Relaxed structures: Nb3Mo

In Nb3Mo, one Mo atom in 8 was replaced by V or Mn. All runs used one cell of 32 atoms, in which the atoms and the lattice relaxed.

Nb3Mo (Fm-3m), relaxed in r2SCAN+rVV10:
{"group": "Fm-3m", "cell": {"a": 6.495}, "sites": [["Mo", "4b", 0, 0, 0.5], ["Nb", "4a", 0, 0, 0], ["Nb", "8c", 0.25, 0.25, 0.25]]}

Nb3Mo (Fm-3m), relaxed in HSE06:
{"group": "Fm-3m", "cell": {"a": 6.482}, "sites": [["Mo", "4b", 0, 0, 0.5], ["Nb", "4a", 0, 0, 0], ["Nb", "8c", 0.25, 0.25, 0.25]]}

V substituting for Mo in Nb3Mo (Fm-3m), 1 in 8, relaxed in r2SCAN:
{"group": "Fm-3m", "cell": {"a": 13.012}, "sites": [["Mo", "4a", 0, 0, 0], ["Mo", "24d", 0, 0.25, 0.25], ["Nb", "8c", 0.25, 0.25, 0.25], ["Nb", "24e", 0, 0, 0.2523], ["Nb", "32f", 0.1249, 0.1249, 0.1249], ["Nb", "32f", 0.1251, 0.1251, 0.3749], ["V", "4b", 0, 0, 0.5]]}

V substituting for Mo in Nb3Mo (Fm-3m), 1 in 8, relaxed in PBEsol:
{"group": "Fm-3m", "cell": {"a": 12.903}, "sites": [["Mo", "4a", 0, 0, 0], ["Mo", "24d", 0, 0.25, 0.25], ["Nb", "8c", 0.25, 0.25, 0.25], ["Nb", "24e", 0, 0, 0.252], ["Nb", "32f", 0.1249, 0.1249, 0.1249], ["Nb", "32f", 0.1251, 0.1251, 0.3749], ["V", "4b", 0, 0, 0.5]]}

V substituting for Mo in Nb3Mo (Fm-3m), 1 in 8, relaxed in r2SCAN+rVV10:
{"group": "Fm-3m", "cell": {"a": 12.978}, "sites": [["Mo", "4a", 0, 0, 0], ["Mo", "24d", 0, 0.25, 0.25], ["Nb", "8c", 0.25, 0.25, 0.25], ["Nb", "24e", 0, 0, 0.2523], ["Nb", "32f", 0.1249, 0.1249, 0.1249], ["Nb", "32f", 0.1251, 0.1251, 0.3749], ["V", "4b", 0, 0, 0.5]]}

V substituting for Mo in Nb3Mo (Fm-3m), 1 in 8, relaxed in HSE06:
{"group": "Fm-3m", "cell": {"a": 12.954}, "sites": [["Mo", "4a", 0, 0, 0], ["Mo", "24d", 0, 0.25, 0.25], ["Nb", "8c", 0.25, 0.25, 0.25], ["Nb", "24e", 0, 0, 0.253], ["Nb", "32f", 0.1249, 0.1249, 0.1249], ["Nb", "32f", 0.1251, 0.1251, 0.3749], ["V", "4b", 0, 0, 0.5]]}

Mn substituting for Mo in Nb3Mo (Fm-3m), 1 in 8, relaxed in r2SCAN:
{"group": "Fm-3m", "cell": {"a": 12.984}, "sites": [["Mn", "4b", 0, 0, 0.5], ["Mo", "4a", 0, 0, 0], ["Mo", "24d", 0, 0.25, 0.25], ["Nb", "8c", 0.25, 0.25, 0.25], ["Nb", "24e", 0, 0, 0.2503], ["Nb", "32f", 0.1231, 0.1231, 0.3769], ["Nb", "32f", 0.1255, 0.1255, 0.1255]]}

Mn substituting for Mo in Nb3Mo (Fm-3m), 1 in 8, relaxed in PBEsol:
{"group": "Fm-3m", "cell": {"a": 12.877}, "sites": [["Mn", "4b", 0, 0, 0.5], ["Mo", "4a", 0, 0, 0], ["Mo", "24d", 0, 0.25, 0.25], ["Nb", "8c", 0.25, 0.25, 0.25], ["Nb", "24e", 0, 0, 0.2507], ["Nb", "32f", 0.1234, 0.1234, 0.3766], ["Nb", "32f", 0.1254, 0.1254, 0.1254]]}

Mn substituting for Mo in Nb3Mo (Fm-3m), 1 in 8, relaxed in r2SCAN+rVV10:
{"group": "Fm-3m", "cell": {"a": 12.951}, "sites": [["Mn", "4b", 0, 0, 0.5], ["Mo", "4a", 0, 0, 0], ["Mo", "24d", 0, 0.25, 0.25], ["Nb", "8c", 0.25, 0.25, 0.25], ["Nb", "24e", 0, 0, 0.2504], ["Nb", "32f", 0.1231, 0.1231, 0.3769], ["Nb", "32f", 0.1255, 0.1255, 0.1255]]}

Mn substituting for Mo in Nb3Mo (Fm-3m), 1 in 8, relaxed in HSE06:
{"group": "Fm-3m", "cell": {"a": 12.929}, "sites": [["Mn", "4b", 0, 0, 0.5], ["Mo", "4a", 0, 0, 0], ["Mo", "24d", 0, 0.25, 0.25], ["Nb", "8c", 0.25, 0.25, 0.25], ["Nb", "24e", 0, 0, 0.249], ["Nb", "32f", 0.1225, 0.1225, 0.3775], ["Nb", "32f", 0.126, 0.126, 0.126]]}
